Relaxed structures: NaCrSSe

One point defect at a time was put into NaCrSSe: S vacancy; Na vacancy. The perfect cell has 28 atoms. Its lattice was held, and the atoms relaxed.

A neutral S vacancy in NaCrSSe (R3m), 28-atom cell, spin-polarized, relaxed in PBE (Quantum ESPRESSO):
{"group": "R3", "cell": {"a": 9.74, "c": 20.031}, "sites": [["Cr", "3a", 0, 0, 0.996], ["Cr", "9b", 0.0448, 0.8072, 0.662], ["Cr", "9b", 0.1299, 0.4111, 0.9986], ["Na", "3a", 0, 0, 0.5057], ["Na", "9b", 0.0562, 0.801, 0.1707], ["Na", "9b", 0.1444, 0.4298, 0.5043], ["S", "9b", 0.0483, 0.81, 0.9327], ["S", "9b", 0.1404, 0.4282, 0.2661], ["Se", "3a", 0, 0, 0.7318], ["Se", "9b", 0.0479, 0.8157, 0.3955], ["Se", "9b", 0.1572, 0.4308, 0.7366]]}

A neutral Na vacancy in NaCrSSe (R3m), 28-atom cell, spin-polarized, relaxed in PBE (Quantum ESPRESSO):
{"group": "R3", "cell": {"a": 9.74, "c": 20.031}, "sites": [["Cr", "3a", 0, 0, 0.7093], ["Cr", "9b", 0.0447, 0.8081, 0.3753], ["Cr", "9b", 0.1427, 0.4298, 0.7098], ["Na", "9b", 0.0549, 0.8073, 0.8863], ["Na", "9b", 0.1399, 0.419, 0.2198], ["S", "3a", 0, 0, 0.9808], ["S", "9b", 0.0486, 0.8105, 0.6477], ["S", "9b", 0.1425, 0.4284, 0.9832], ["Se", "3a", 0, 0, 0.4466], ["Se", "9b", 0.0477, 0.8102, 0.1127], ["Se", "9b", 0.1444, 0.4286, 0.4462]]}
